Relaxed structures: Zr2Ti3NbN6

One point defect at a time was put into Zr2Ti3NbN6: N vacancy (site 4 of 6); Ti vacancy (site 1 of 3); Ti-on-Zr antisite (site 2 of 2). The perfect cell has 48 atoms. Its lattice was held, and the atoms relaxed.

Zr2Ti3NbN6 (Pmm2), relaxed in r2SCAN:
{"group": "Pmm2", "cell": {"a": 3.105, "b": 4.397, "c": 9.326}, "sites": [["N", "1a", 0, 0, 0.0001], ["N", "1a", 0, 0, 0.3437], ["N", "1a", 0, 0, 0.6554], ["N", "1d", 0.5, 0.5, 0.1695], ["N", "1d", 0.5, 0.5, 0.4914], ["N", "1d", 0.5, 0.5, 0.8389], ["Nb", "1b", 0, 0.5, 0.6598], ["Ti", "1b", 0, 0.5, 0.0023], ["Ti", "1b", 0, 0.5, 0.3388], ["Ti", "1c", 0.5, 0, 0.4993], ["Zr", "1c", 0.5, 0, 0.1712], ["Zr", "1c", 0.5, 0, 0.8296]]}

Zr2Ti3NbN6 (Pmm2), relaxed in PBEsol:
{"group": "Pmm2", "cell": {"a": 3.085, "b": 4.366, "c": 9.256}, "sites": [["N", "1b", 0, 0.5, 0.0002], ["N", "1b", 0, 0.5, 0.3442], ["N", "1b", 0, 0.5, 0.6549], ["N", "1c", 0.5, 0, 0.1693], ["N", "1c", 0.5, 0, 0.4921], ["N", "1c", 0.5, 0, 0.8385], ["Nb", "1a", 0, 0, 0.6605], ["Ti", "1a", 0, 0, 0.0024], ["Ti", "1a", 0, 0, 0.3378], ["Ti", "1d", 0.5, 0.5, 0.4991], ["Zr", "1d", 0.5, 0.5, 0.1713], ["Zr", "1d", 0.5, 0.5, 0.8295]]}

Zr2Ti3NbN6 (Pmm2), relaxed in r2SCAN+rVV10:
{"group": "Pmm2", "cell": {"a": 3.099, "b": 4.389, "c": 9.308}, "sites": [["N", "1b", 0, 0.5, 0.0001], ["N", "1b", 0, 0.5, 0.3439], ["N", "1b", 0, 0.5, 0.6552], ["N", "1c", 0.5, 0, 0.1694], ["N", "1c", 0.5, 0, 0.4914], ["N", "1c", 0.5, 0, 0.8391], ["Nb", "1a", 0, 0, 0.6601], ["Ti", "1a", 0, 0, 0.0022], ["Ti", "1a", 0, 0, 0.3386], ["Ti", "1d", 0.5, 0.5, 0.4992], ["Zr", "1d", 0.5, 0.5, 0.1712], ["Zr", "1d", 0.5, 0.5, 0.8295]]}

A neutral N vacancy (site 4 of 6) in Zr2Ti3NbN6 (Pmm2), 48-atom cell, relaxed in r2SCAN:
{"group": "Fmm2", "cell": {"a": 8.795, "b": 12.42, "c": 18.651}, "sites": [["N", "4a", 0, 0, 0.0405], ["N", "4a", 0, 0, 0.2033], ["N", "4a", 0, 0, 0.3851], ["N", "4a", 0, 0, 0.7], ["N", "4a", 0, 0, 0.8814], ["N", "8c", 0, 0.2485, 0.2089], ["N", "8c", 0, 0.2487, 0.0403], ["N", "8c", 0, 0.2489, 0.8756], ["N", "16e", 0.2491, 0.1249, 0.4533], ["N", "16e", 0.2494, 0.1249, 0.6248], ["N", "16e", 0.2498, 0.1262, 0.2973], ["Nb", "8c", 0, 0.1149, 0.7932], ["Nb", "8c", 0, 0.1153, 0.2961], ["Ti", "8b", 0.25, 0.25, 0.3772], ["Ti", "8c", 0, 0.1261, 0.9567], ["Ti", "8c", 0, 0.1264, 0.1226], ["Ti", "8c", 0, 0.1303, 0.6264], ["Ti", "8c", 0, 0.132, 0.4539], ["Ti", "8d", 0.2475, 0, 0.375], ["Zr", "8b", 0.25, 0.25, 0.0395], ["Zr", "8b", 0.25, 0.25, 0.2098], ["Zr", "8d", 0.2464, 0, 0.039], ["Zr", "8d", 0.2494, 0, 0.7098]]}

A neutral N vacancy (site 4 of 6) in Zr2Ti3NbN6 (Pmm2), 48-atom cell, relaxed in PBEsol:
{"group": "Fmm2", "cell": {"a": 8.732, "b": 12.339, "c": 18.513}, "sites": [["N", "4a", 0, 0, 0.0404], ["N", "4a", 0, 0, 0.2042], ["N", "4a", 0, 0, 0.3833], ["N", "4a", 0, 0, 0.7017], ["N", "4a", 0, 0, 0.8801], ["N", "8c", 0, 0.2478, 0.2086], ["N", "8c", 0, 0.2486, 0.8758], ["N", "8c", 0, 0.2498, 0.0404], ["N", "16e", 0.2489, 0.1247, 0.6246], ["N", "16e", 0.2489, 0.1249, 0.4532], ["N", "16e", 0.2499, 0.1257, 0.2975], ["Nb", "8c", 0, 0.1179, 0.2957], ["Nb", "8c", 0, 0.1181, 0.7931], ["Ti", "8b", 0.25, 0.25, 0.3768], ["Ti", "8c", 0, 0.126, 0.9569], ["Ti", "8c", 0, 0.1264, 0.1226], ["Ti", "8c", 0, 0.1311, 0.6278], ["Ti", "8c", 0, 0.1322, 0.4532], ["Ti", "8d", 0.2479, 0, 0.3755], ["Zr", "8b", 0.25, 0.25, 0.0394], ["Zr", "8b", 0.25, 0.25, 0.2099], ["Zr", "8d", 0.2463, 0, 0.039], ["Zr", "8d", 0.2497, 0, 0.7097]]}

A neutral N vacancy (site 4 of 6) in Zr2Ti3NbN6 (Pmm2), 48-atom cell, relaxed in r2SCAN+rVV10:
{"group": "Fmm2", "cell": {"a": 8.779, "b": 12.397, "c": 18.616}, "sites": [["N", "4a", 0, 0, 0.0405], ["N", "4a", 0, 0, 0.2033], ["N", "4a", 0, 0, 0.385], ["N", "4a", 0, 0, 0.6999], ["N", "4a", 0, 0, 0.8813], ["N", "8c", 0, 0.2483, 0.2088], ["N", "8c", 0, 0.2487, 0.0404], ["N", "8c", 0, 0.2489, 0.8756], ["N", "16e", 0.2491, 0.1249, 0.4533], ["N", "16e", 0.2494, 0.1249, 0.6248], ["N", "16e", 0.2498, 0.1263, 0.2974], ["Nb", "8c", 0, 0.1151, 0.7931], ["Nb", "8c", 0, 0.1154, 0.296], ["Ti", "8b", 0.25, 0.25, 0.3772], ["Ti", "8c", 0, 0.126, 0.9568], ["Ti", "8c", 0, 0.1262, 0.1226], ["Ti", "8c", 0, 0.1303, 0.6264], ["Ti", "8c", 0, 0.1319, 0.454], ["Ti", "8d", 0.2478, 0, 0.375], ["Zr", "8b", 0.25, 0.25, 0.0395], ["Zr", "8b", 0.25, 0.25, 0.2099], ["Zr", "8d", 0.2469, 0, 0.039], ["Zr", "8d", 0.2494, 0, 0.7099]]}

A neutral Ti vacancy (site 1 of 3) in Zr2Ti3NbN6 (Pmm2), 48-atom cell, relaxed in r2SCAN:
{"group": "Fmm2", "cell": {"a": 8.795, "b": 12.42, "c": 18.651}, "sites": [["N", "8b", 0.25, 0.25, 0.1716], ["N", "8b", 0.25, 0.25, 0.3285], ["N", "8b", 0.25, 0.25, 0.4998], ["N", "8c", 0, 0.1219, 0.757], ["N", "8c", 0, 0.1235, 0.5802], ["N", "8c", 0, 0.1237, 0.4155], ["N", "8c", 0, 0.1247, 0.2526], ["N", "8c", 0, 0.1327, 0.0857], ["N", "8c", 0, 0.1343, 0.9112], ["N", "8d", 0.2376, 0, 0.4998], ["N", "8d", 0.2494, 0, 0.3284], ["N", "8d", 0.2496, 0, 0.6716], ["Nb", "4a", 0, 0, 0.1698], ["Nb", "4a", 0, 0, 0.671], ["Nb", "8c", 0, 0.245, 0.6717], ["Ti", "4a", 0, 0, 0.3313], ["Ti", "4a", 0, 0, 0.5013], ["Ti", "4a", 0, 0, 0.8336], ["Ti", "8c", 0, 0.2455, 0.9971], ["Ti", "8c", 0, 0.2477, 0.328], ["Ti", "16e", 0.2445, 0.1248, 0.7502], ["Zr", "16e", 0.2447, 0.1239, 0.0835], ["Zr", "16e", 0.2467, 0.1239, 0.9157]]}

A neutral Ti vacancy (site 1 of 3) in Zr2Ti3NbN6 (Pmm2), 48-atom cell, relaxed in PBEsol:
{"group": "Fmm2", "cell": {"a": 8.732, "b": 12.339, "c": 18.513}, "sites": [["N", "8b", 0.25, 0.25, 0.1719], ["N", "8b", 0.25, 0.25, 0.3283], ["N", "8b", 0.25, 0.25, 0.4998], ["N", "8c", 0, 0.1223, 0.7562], ["N", "8c", 0, 0.1238, 0.5805], ["N", "8c", 0, 0.1239, 0.4156], ["N", "8c", 0, 0.1245, 0.2524], ["N", "8c", 0, 0.1318, 0.0853], ["N", "8c", 0, 0.1337, 0.9116], ["N", "8d", 0.2388, 0, 0.4998], ["N", "8d", 0.2495, 0, 0.3282], ["N", "8d", 0.2498, 0, 0.6719], ["Nb", "4a", 0, 0, 0.1689], ["Nb", "4a", 0, 0, 0.6704], ["Nb", "8c", 0, 0.2458, 0.6713], ["Ti", "4a", 0, 0, 0.3314], ["Ti", "4a", 0, 0, 0.5003], ["Ti", "4a", 0, 0, 0.8333], ["Ti", "8c", 0, 0.2458, 0.9978], ["Ti", "8c", 0, 0.2476, 0.3288], ["Ti", "16e", 0.2458, 0.1249, 0.7504], ["Zr", "16e", 0.2459, 0.1239, 0.0837], ["Zr", "16e", 0.2469, 0.1239, 0.9155]]}

A neutral Ti vacancy (site 1 of 3) in Zr2Ti3NbN6 (Pmm2), 48-atom cell, relaxed in r2SCAN+rVV10:
{"group": "Fmm2", "cell": {"a": 8.779, "b": 12.397, "c": 18.616}, "sites": [["N", "8b", 0.25, 0.25, 0.1716], ["N", "8b", 0.25, 0.25, 0.3284], ["N", "8b", 0.25, 0.25, 0.4998], ["N", "8c", 0, 0.1219, 0.757], ["N", "8c", 0, 0.1235, 0.5801], ["N", "8c", 0, 0.1237, 0.4155], ["N", "8c", 0, 0.1246, 0.2526], ["N", "8c", 0, 0.1324, 0.0853], ["N", "8c", 0, 0.134, 0.9114], ["N", "8d", 0.2379, 0, 0.4998], ["N", "8d", 0.2493, 0, 0.3283], ["N", "8d", 0.2496, 0, 0.6717], ["Nb", "4a", 0, 0, 0.1695], ["Nb", "4a", 0, 0, 0.6709], ["Nb", "8c", 0, 0.2451, 0.6717], ["Ti", "4a", 0, 0, 0.3313], ["Ti", "4a", 0, 0, 0.5011], ["Ti", "4a", 0, 0, 0.8339], ["Ti", "8c", 0, 0.2453, 0.9973], ["Ti", "8c", 0, 0.2477, 0.3281], ["Ti", "16e", 0.2444, 0.1248, 0.7502], ["Zr", "16e", 0.2448, 0.1239, 0.0836], ["Zr", "16e", 0.2468, 0.1239, 0.9157]]}

A neutral Ti-on-Zr antisite (site 2 of 2) in Zr2Ti3NbN6 (Pmm2), 48-atom cell, relaxed in r2SCAN:
{"group": "Fmm2", "cell": {"a": 8.795, "b": 12.42, "c": 18.651}, "sites": [["N", "8b", 0.25, 0.25, 0.133], ["N", "8b", 0.25, 0.25, 0.2906], ["N", "8b", 0.25, 0.25, 0.4521], ["N", "8c", 0, 0.1217, 0.2055], ["N", "8c", 0, 0.1223, 0.3727], ["N", "8c", 0, 0.1239, 0.5472], ["N", "8c", 0, 0.1244, 0.0474], ["N", "8c", 0, 0.1251, 0.7035], ["N", "8c", 0, 0.1252, 0.8744], ["N", "8d", 0.2442, 0, 0.2901], ["N", "8d", 0.2497, 0, 0.1268], ["N", "8d", 0.2499, 0, 0.9577], ["Nb", "16e", 0.2499, 0.1341, 0.0451], ["Ti", "4a", 0, 0, 0.1285], ["Ti", "4a", 0, 0, 0.2907], ["Ti", "4a", 0, 0, 0.6268], ["Ti", "8c", 0, 0.2485, 0.6244], ["Ti", "16e", 0.2454, 0.1229, 0.2072], ["Ti", "16e", 0.2466, 0.1229, 0.3722], ["Zr", "4a", 0, 0, 0.4592], ["Zr", "4a", 0, 0, 0.7893], ["Zr", "4a", 0, 0, 0.9598], ["Zr", "8c", 0, 0.2485, 0.289], ["Zr", "8c", 0, 0.2498, 0.4596]]}

A neutral Ti-on-Zr antisite (site 2 of 2) in Zr2Ti3NbN6 (Pmm2), 48-atom cell, relaxed in PBEsol:
{"group": "Fmm2", "cell": {"a": 8.732, "b": 12.339, "c": 18.513}, "sites": [["N", "8b", 0.25, 0.25, 0.1314], ["N", "8b", 0.25, 0.25, 0.2905], ["N", "8b", 0.25, 0.25, 0.4535], ["N", "8c", 0, 0.1214, 0.2053], ["N", "8c", 0, 0.1219, 0.3725], ["N", "8c", 0, 0.1246, 0.5475], ["N", "8c", 0, 0.1249, 0.0475], ["N", "8c", 0, 0.1252, 0.7032], ["N", "8c", 0, 0.1252, 0.8744], ["N", "8d", 0.2438, 0, 0.2902], ["N", "8d", 0.2496, 0, 0.1273], ["N", "8d", 0.25, 0, 0.4572], ["Nb", "16e", 0.2499, 0.1305, 0.0449], ["Ti", "4a", 0, 0, 0.1278], ["Ti", "4a", 0, 0, 0.2904], ["Ti", "4a", 0, 0, 0.6262], ["Ti", "8c", 0, 0.2492, 0.6249], ["Ti", "16e", 0.2463, 0.1234, 0.2071], ["Ti", "16e", 0.2475, 0.1233, 0.3726], ["Zr", "4a", 0, 0, 0.4594], ["Zr", "4a", 0, 0, 0.7892], ["Zr", "4a", 0, 0, 0.96], ["Zr", "8c", 0, 0.2485, 0.289], ["Zr", "8c", 0, 0.2495, 0.4595]]}

A neutral Ti-on-Zr antisite (site 2 of 2) in Zr2Ti3NbN6 (Pmm2), 48-atom cell, relaxed in r2SCAN+rVV10:
{"group": "Fmm2", "cell": {"a": 8.779, "b": 12.397, "c": 18.616}, "sites": [["N", "8b", 0.25, 0.25, 0.1329], ["N", "8b", 0.25, 0.25, 0.2906], ["N", "8b", 0.25, 0.25, 0.452], ["N", "8c", 0, 0.1217, 0.2054], ["N", "8c", 0, 0.1222, 0.3727], ["N", "8c", 0, 0.1239, 0.5473], ["N", "8c", 0, 0.1244, 0.0475], ["N", "8c", 0, 0.1252, 0.7034], ["N", "8c", 0, 0.1252, 0.8744], ["N", "8d", 0.2441, 0, 0.2901], ["N", "8d", 0.2497, 0, 0.1268], ["N", "8d", 0.25, 0, 0.9577], ["Nb", "16e", 0.2499, 0.134, 0.045], ["Ti", "4a", 0, 0, 0.1285], ["Ti", "4a", 0, 0, 0.2906], ["Ti", "4a", 0, 0, 0.6267], ["Ti", "8c", 0, 0.2487, 0.6245], ["Ti", "16e", 0.2458, 0.1229, 0.2072], ["Ti", "16e", 0.2468, 0.1229, 0.3723], ["Zr", "4a", 0, 0, 0.4592], ["Zr", "4a", 0, 0, 0.7893], ["Zr", "4a", 0, 0, 0.9599], ["Zr", "8c", 0, 0.2485, 0.289], ["Zr", "8c", 0, 0.2497, 0.4596]]}
